Relaxed structures: HfZrSe3S3

In HfZrSe3S3, one S atom in 12 (site 3 of 3) was replaced by O, P or As. All runs used one cell of 32 atoms, in which the atoms and the lattice relaxed.

O substituting for S (site 3 of 3) in HfZrSe3S3 (Pm), 1 in 12, relaxed in PBE+D3(BJ) (VASP):
32
Lattice="-5.2613 7.2395 -0.087 -5.2613 -7.2395 -0.087 4.1771 0 9.0891" pbc="T T T"
S -8.196 0 1.328
S -6.12 0 1.438
S -6.12 -3.558 1.482
S -2.935 0 1.511
S -0.849 0 1.533
S -6.12 3.558 1.482
S -2.938 -3.68 1.566
S -2.938 3.68 1.566
Hf -1.915 -1.837 3.04
Hf -1.915 1.837 3.04
Hf -7.215 -1.665 3.085
Hf -7.215 1.665 3.085
Se -4.585 -5.37 3.827
Se -4.585 5.37 3.827
Se -4.551 -1.745 3.929
Se -4.551 1.745 3.929
O -7.421 0 4.295
S -1.895 -3.637 4.932
S -1.825 0 4.929
S -1.895 3.637 4.932
Zr 0.801 0 5.792
Zr -4.499 -3.613 5.864
Zr -4.303 0 5.944
Zr -4.499 3.613 5.864
Se 2.107 -1.77 7.369
Se 2.107 1.77 7.369
Se -3.172 -1.891 7.47
Se -3.172 1.891 7.47
Se -5.559 -1.784 7.627
Se -5.559 1.784 7.627
Se -0.26 -1.754 7.657
Se -0.26 1.754 7.657

P substituting for S (site 3 of 3) in HfZrSe3S3 (Pm), 1 in 12, spin-polarized, relaxed in PBE+D3(BJ) (VASP):
32
Lattice="-5.2324 7.2547 -0.0294 -5.2324 -7.2547 -0.0294 4.0563 0 9.0711" pbc="T T T"
S -6.103 -3.645 1.489
S -2.959 -3.611 1.541
S -8.192 0 1.489
S -6.102 0 1.462
S -2.958 0 1.547
S -0.871 0 1.529
S -6.103 3.645 1.489
S -2.959 3.611 1.541
Hf -7.141 -1.804 3.009
Hf -7.141 1.804 3.009
Hf -1.91 -1.809 3.074
Hf -1.91 1.809 3.074
Se -4.522 -5.44 3.915
Se -4.547 -1.804 3.926
Se -4.547 1.804 3.926
Se -4.522 5.44 3.915
S -1.912 -3.647 4.943
S -1.915 0 4.949
S -1.912 3.647 4.943
P -7.139 0 5.016
Zr -4.536 -3.628 5.924
Zr -4.536 3.628 5.924
Zr -4.53 0 5.961
Zr 0.682 0 5.958
Se -3.253 -1.847 7.487
Se 1.971 -1.784 7.458
Se -3.253 1.847 7.487
Se 1.971 1.784 7.458
Se -5.651 -1.807 7.651
Se -0.426 -1.839 7.698
Se -5.651 1.807 7.651
Se -0.426 1.839 7.698

As substituting for S (site 3 of 3) in HfZrSe3S3 (Pm), 1 in 12, relaxed in PBE+D3(BJ) (VASP):
32
Lattice="-5.221 7.2255 -0.01 -5.221 -7.2255 -0.01 4.0141 0 9.0698" pbc="T T T"
S -6.097 -3.665 1.486
S -2.969 -3.56 1.529
S -8.192 0 1.501
S -6.098 0 1.461
S -0.877 0 1.538
S -2.969 3.56 1.529
S -6.097 3.665 1.486
S -2.964 0 1.566
Hf -7.132 -1.836 2.966
Hf -7.132 1.836 2.966
Hf -1.909 -1.79 3.095
Hf -1.909 1.79 3.095
Se -4.497 -5.433 3.951
Se -4.552 -1.79 3.954
Se -4.552 1.79 3.954
Se -4.497 5.433 3.951
S -1.909 -3.677 4.94
S -1.909 3.677 4.94
S -1.91 0 4.976
As -7.116 0 5.171
Zr -4.522 -3.614 5.978
Zr -4.45 0 6.045
Zr 0.629 0 6.044
Zr -4.522 3.614 5.978
Se 1.965 -1.78 7.537
Se 1.965 1.78 7.537
Se -3.222 -1.866 7.581
Se -0.561 -1.861 7.636
Se -5.748 -1.788 7.583
Se -5.748 1.788 7.583
Se -3.222 1.866 7.581
Se -0.561 1.861 7.636
